Relaxed structures: LaPdHg

Films of LaPdHg with (10-10) faces were cut to different thicknesses. Each has the bulk's composition, and bare surfaces. The in-plane lattice was held at the bulk's, and all atoms relaxed.

LaPdHg (P-62m), relaxed in r2SCAN:
{"group": "P-62m", "cell": {"a": 7.821, "c": 4.042}, "sites": [["Hg", "3g", 0, 0.2589, 0.5], ["La", "3f", 0, 0.5995, 0], ["Pd", "1a", 0, 0, 0], ["Pd", "2d", "1/3", "2/3", 0.5]]}

LaPdHg (P-62m), relaxed in PBEsol:
{"group": "P-62m", "cell": {"a": 7.712, "c": 4.003}, "sites": [["Hg", "3g", 0, 0.2582, 0.5], ["La", "3f", 0, 0.5992, 0], ["Pd", "1a", 0, 0, 0], ["Pd", "2d", "1/3", "2/3", 0.5]]}

LaPdHg (P-62m), relaxed in r2SCAN+D3(BJ)-ATM:
{"group": "P-62m", "cell": {"a": 7.791, "c": 4.022}, "sites": [["Hg", "3g", 0, 0.2588, 0.5], ["La", "3f", 0, 0.5992, 0], ["Pd", "1a", 0, 0, 0], ["Pd", "2d", "1/3", "2/3", 0.5]]}

The (10-10) surface of LaPdHg (P-62m), 6.7 Å film, relaxed in r2SCAN:
9
Lattice="7.8203 0 0 0 4.0423 0 0 0 18.3575" pbc="T T F"
La 2.309 0 6.693
Pd 0.042 2.021 7.043
Hg 4.987 2.021 7.17
Pd 3.864 0 9.179
La 6.961 0 9.179
Hg 1.869 2.021 9.179
Hg 4.987 2.021 11.187
Pd 0.042 2.021 11.315
La 2.309 0 11.664

The (10-10) surface of LaPdHg (P-62m), 6.7 Å film, relaxed in PBEsol:
9
Lattice="7.7114 0 0 0 4.0032 0 0 0 18.3575" pbc="T T F"
La 2.259 0 6.711
Pd 0.047 2.002 7.059
Hg 4.908 2.002 7.257
Pd 3.825 0 9.179
La 6.877 0 9.179
Hg 1.858 2.002 9.179
Hg 4.908 2.002 11.101
Pd 0.047 2.002 11.298
La 2.259 0 11.646

The (10-10) surface of LaPdHg (P-62m), 13.4 Å film, relaxed in r2SCAN:
18
Lattice="7.8203 0 0 0 4.0423 0 0 0 25.0358" pbc="T T F"
La 2.375 0 6.708
Pd 0.13 2.021 6.99
Hg 5.054 2.021 7.07
Pd 3.852 0 9.105
La 7.026 0 9.074
Hg 1.855 2.021 9.268
Hg 4.88 2.021 10.829
Pd 7.74 2.021 11.411
La 2.279 0 11.888
La 6.189 0 13.148
Pd 3.83 2.021 13.625
Hg 0.97 2.021 14.206
Hg 5.765 2.021 15.768
Pd 7.762 0 15.931
La 3.115 0 15.961
Hg 1.144 2.021 17.966
Pd 4.041 2.021 18.046
La 6.285 0 18.328

The (10-10) surface of LaPdHg (P-62m), 13.4 Å film, relaxed in PBEsol:
18
Lattice="7.7114 0 0 0 4.0032 0 0 0 25.0358" pbc="T T F"
La 2.303 0 6.759
Pd 0.124 2.002 7.056
Hg 4.974 2.002 7.24
Pd 3.823 0 9.112
La 6.941 0 9.134
Hg 1.849 2.002 9.305
Hg 4.801 2.002 10.852
Pd 7.638 2.002 11.427
La 2.248 0 11.895
La 6.103 0 13.141
Pd 3.782 2.002 13.609
Hg 0.946 2.002 14.184
Hg 5.705 2.002 15.73
La 3.086 0 15.902
Pd 7.679 0 15.924
Hg 1.118 2.002 17.796
Pd 3.979 2.002 17.98
La 6.159 0 18.276

The (10-10) surface of LaPdHg (P-62m), 20.0 Å film, relaxed in r2SCAN:
27
Lattice="7.8203 0 0 0 4.0423 0 0 0 31.7142" pbc="T T F"
La 2.392 0 6.647
Pd 0.156 2.021 6.928
Hg 5.079 2.021 7.024
Pd 3.883 0 9.043
La 7.043 0 9.016
Hg 1.882 2.021 9.209
Hg 4.895 2.021 10.786
Pd 7.752 2.021 11.34
La 2.291 0 11.822
La 6.213 0 13.129
Pd 3.884 2.021 13.58
Hg 0.968 2.021 14.109
La 3.092 0 15.857
Pd 7.773 0 15.857
Hg 5.745 2.021 15.857
Hg 0.968 2.021 17.605
Pd 3.884 2.021 18.135
La 6.213 0 18.585
La 2.291 0 19.892
Pd 7.752 2.021 20.374
Hg 4.895 2.021 20.928
Hg 1.882 2.021 22.505
Pd 3.883 0 22.671
La 7.043 0 22.698
Hg 5.079 2.021 24.69
Pd 0.156 2.021 24.786
La 2.392 0 25.067

The (10-10) surface of LaPdHg (P-62m), 20.0 Å film, relaxed in PBEsol:
27
Lattice="7.7114 0 0 0 4.0032 0 0 0 31.7142" pbc="T T F"
La 2.318 0 6.748
Pd 0.144 2.002 7.048
Hg 4.997 2.002 7.229
Pd 3.849 0 9.098
La 6.956 0 9.125
Hg 1.874 2.002 9.295
Hg 4.816 2.002 10.854
Pd 7.649 2.002 11.403
La 2.265 0 11.878
La 6.125 0 13.167
Pd 3.832 2.002 13.611
Hg 0.956 2.002 14.137
La 3.055 0 15.857
Pd 7.67 0 15.857
Hg 5.673 2.002 15.857
Hg 0.956 2.002 17.577
Pd 3.832 2.002 18.103
La 6.125 0 18.548
La 2.265 0 19.836
Pd 7.649 2.002 20.311
Hg 4.816 2.002 20.86
Hg 1.874 2.002 22.419
Pd 3.849 0 22.616
La 6.956 0 22.589
Hg 4.997 2.002 24.485
Pd 0.144 2.002 24.666
La 2.318 0 24.966

The (10-10) surface of LaPdHg (P-62m), 20.0 Å film, relaxed in r2SCAN+D3(BJ)-ATM:
27
Lattice="7.7905 0 0 0 4.0221 0 0 0 31.7142" pbc="T T F"
La 2.379 0 6.663
Pd 0.15 2.011 6.952
Hg 5.057 2.011 7.06
La 7.017 0 9.044
Pd 3.873 0 9.062
Hg 1.877 2.011 9.23
Hg 4.874 2.011 10.805
Pd 7.724 2.011 11.356
La 2.283 0 11.837
La 6.188 0 13.137
Pd 3.869 2.011 13.589
Hg 0.965 2.011 14.115
La 3.083 0 15.857
Pd 7.745 0 15.857
Hg 5.725 2.011 15.857
Hg 0.965 2.011 17.599
Pd 3.869 2.011 18.126
La 6.188 0 18.577
La 2.283 0 19.877
Pd 7.724 2.011 20.358
Hg 4.874 2.011 20.909
Hg 1.877 2.011 22.484
Pd 3.873 0 22.653
La 7.017 0 22.67
Hg 5.057 2.011 24.655
Pd 0.15 2.011 24.763
La 2.379 0 25.051
